Monoclinic Li3Mg2Bi2 from first principles

This crystal was built from Li3In2Bi2 (C2/m; itself made from Ni3Sn4 by substitution) by replacing In by Mg.

GPAW relaxed the cell in PBEsol, with GPAW's PBE PAW data sets, plane waves to 550 eV, Gaussian smearing of 0.1 eV. A copy was also relaxed with the machine-learned potential PET-MAD-S 1.6.

Computing times, on virtual CPUs of a shared server
Method | k-points | One run
PBEsol (GPAW) | 9×9×7 | 3.1 min on 6 CPUs
PET-MAD-S 1.6 | n/a | under 1 s on 1 CPU
One run is the wall time to compute the 7-atom cell from scratch, at fixed geometry with those k-points, plus any analysis of its bands, orbitals and charges, which differs between methods.

A machine-learned potential finds that this structure, once disturbed, distorts and gains at least 189 meV per atom. The density of states is a broadened average over interpolated bands, and can be 20% or more from the value at the Fermi level itself.

data_Li3Mg2Bi2
_symmetry_space_group_name_H-M 'C2/m'
_symmetry_Int_Tables_number 12
_cell_length_a 13.144
_cell_length_b 4.292
_cell_length_c 6.285
_cell_angle_alpha 90
_cell_angle_beta 116.08
_cell_angle_gamma 90
loop_
_atom_site_label
_atom_site_fract_x
_atom_site_fract_y
_atom_site_fract_z
Li1 0 0 0
Li2 0.2098 0 0.3393
Mg1 0.1585 0 0.7846
Bi1 0.5587 0 0.3293

Property | Method and value
Formation energy (eV/atom) | PBEsol gives −0.173, PET-MAD-S 1.6 gives −0.146
Volume per atom (Å³) | PBEsol gives 22.75, PET-MAD-S 1.6 gives 23.51
Density of states at E_F (states/eV per atom) | PBEsol gives 0.29

It has no band gap in PBEsol.

At 0 K, PET-MAD-S 1.6 finds almost no stiffness against one strain.